Crystal record: Zn8S5Te3 (Cm)

The starting structure is that of ZnS (P6_3mc), with 3/8 of the S replaced by Te in one ordered arrangement.

The geometry is from r2SCAN (our DFT code, 500 eV cutoff) under symmetry constraints. Values from PBEsol (our DFT code) and the machine-learned potential PET-OMAD-S follow a separate relaxation.

Computing times, on virtual CPUs of a shared AMD EPYC server
Method | k-points | One run
r2SCAN (our DFT code) | 6×4×6 | 2 min on 2 CPUs
r2SCAN (VASP) | 6×4×6 | not given
PBEsol (our DFT code) | 6×4×6 | 2.6 min on 2 CPUs
TASK (VASP) | 6×4×6 | not given
r2SCAN+rVV10+SOC (our DFT code) | 6×4×6 | 97 s on 6 CPUs
HSE06 (our DFT code) | 3×2×3 | 62 s on 2 CPUs
PET-OMAD-S | n/a | under 1 s on 1 CPU
One run is the wall time to compute the 16-atom cell from scratch, at fixed geometry with those k-points, plus any analysis of its bands, orbitals and charges, which differs between methods. Semilocal runs correct the energies, forces and stresses of HSE06 (our DFT code) for a coarse k-mesh, and a single run's time leaves them out.

The formation energy's elemental references include the S8 molecule.

The crystal is monoclinic, Cm (No. 8), with a = 27.135 Å, b = 4.008 Å, c = 6.922 Å, β = 104.7°. Its sites are S 2a (0.5923, 0, 0.934), 2a (0.7156, 0, 0.375), 2a (0.0957, 0, 0.421), 2a (0.4709, 0, 0.148), 2a (0.8460, 0, 0.173); Zn 2a (0.5036, 0, 0.869), 2a (0.6254, 0, 0.287), 2a (0.0061, 0, 0.317), 2a (0.1151, 0, 0.786), 2a (0.2418, 0, 0.553), 2a (0.3793, 0, 0.064), 2a (0.7555, 0, 0.107), 2a (0.8744, 0, 0.516); Te 2a (0.2150, 0, 0.887), 2a (0.3409, 0, 0.675), 2a (0.9724, 0, 0.637).

Property | r2SCAN | PBEsol | PET-OMAD-S
Formation energy (eV/atom) | −0.767 | −0.606 | −0.608
Bulk modulus (GPa) | n/a | 64 | 62
Shear modulus (GPa) | n/a | 28 | 28

At 0 K, PBEsol finds no imaginary vibration at the zone centre.